Crystal record: MoVS2TeSe (P3m1)

This crystal was derived from MoVS2Se2 (P3m1; itself made from MoS2 by substitution) by making a 1 + 1 superlattice of Se and Te (0001) planes.

Structure relaxed by PBE+D3(BJ) in the program GPAW. Also run on that structure: LAK (VASP) and LDA (VASP).

Computing times, on virtual CPUs of a shared server
Method | k-points | One run
PBE+D3(BJ) (GPAW) | 13×13×3 | 3.5 min on 8 CPUs
LDA (VASP) | 13×13×3 | not given
LAK (VASP) | 13×13×3 | not given
One run is the wall time to compute the 6-atom cell from scratch, at fixed geometry with those k-points, plus any analysis of its bands, orbitals and charges, which differs between methods.

The density of states is a broadened average over interpolated bands, and can be 20% or more from the value at the Fermi level itself. The formation energy's elemental references include the S8 molecule. The spins were started parallel, and another order may lie lower.

The crystal is trigonal (P3m1). Its primitive cell in POSCAR format:
MoVS2TeSe
1.0
3.2735 0 0
-1.6368 2.835 0
0 0 12.2345
S V Te Se Mo
2 1 1 1 1
Direct
0.6667 0.3333 0.3683
0 0 0.8856
0 0 0.2537
0 0 0.6067
0.6667 0.3333 0.1204
0.6667 0.3333 0.7653

Property | PBE+D3(BJ) | LAK | LDA
Formation energy (eV/atom) | −0.727 | n/a | n/a
Spin moment per atom (μB) | 0.11 | 0.16 | 0.00
Volume per atom (Å³) | 18.92 | n/a | n/a
Density of states within 0.4 eV of E_F (states/eV per atom) | 0.35 | 0.25 | 0.44

It has no band gap in PBE+D3(BJ), and the states at the Fermi level are mainly V d.